Sn2CGe (P-6m2)

This crystal was modelled from Si2CGe (P-6m2; itself made from C by substitution) by replacing Si by Sn.

How was it computed?
VASP relaxed the cell in rev-vdW-DF2, with PBE PAW potentials (C, Ge_d, Sn_d), a 520 eV cutoff, Gaussian smearing of 0.1 eV. A copy was also relaxed with r2SCAN+rVV10 (VASP).

Computing times, on virtual CPUs of a shared server
Method | k-points | One run
rev-vdW-DF2 (VASP) | 11×11×5 | 1.8 min on 1 CPU
r2SCAN+rVV10 (VASP) | 11×11×5 | 4.5 min on 1 CPU
One run is the wall time to compute the 4-atom cell from scratch, at fixed geometry with those k-points, plus any analysis of its bands, orbitals and charges, which differs between methods.

The cell's proportions changed by 79% as it relaxed. A machine-learned potential finds that this structure, once disturbed, distorts and gains at least 441 meV per atom. The density of states is a broadened average over interpolated bands, and can be 20% or more from the value at the Fermi level itself. rev-vdW-DF2: This metal's phonons change too much with the k-mesh or smearing to give. The formation energy's elemental references include diamond-cubic C. The Fermi velocity is from interpolated bands, which at times puts it 10 to 20% too low.

What does the calculation predict?
Method | Formation energy (eV/atom) | Volume per atom (Å³) | Density of states at E_F (states/eV per atom) | Mean Fermi velocity (10⁵ m/s)
rev-vdW-DF2 | 1.119 | 21.27 | 0.67 | 4.6
r2SCAN+rVV10 | 1.227 | 20.71 | 0.59 | 4.9

It has no band gap in rev-vdW-DF2, and the states at the Fermi level are mainly C p, Ge p and Sn p. With 15×15×7 k-points in place of 11×11×5, rev-vdW-DF2 gives a mean Fermi velocity of 5.4 × 10⁵ m/s.

What is known of its stability?
At 0 K, rev-vdW-DF2 finds it unstable, with imaginary vibration at the zone centre (down to 81i cm⁻¹). In rev-vdW-DF2 it is unstable against its elements.

Where are the atoms?
Hexagonal, P-6m2 (No. 187), with a = 4.547 Å, c = 4.753 Å
C 1b (0, 0, 1/2)
Sn 1a (0, 0, 0), 1f (2/3, 1/3, 1/2)
Ge 1c (1/3, 2/3, 0)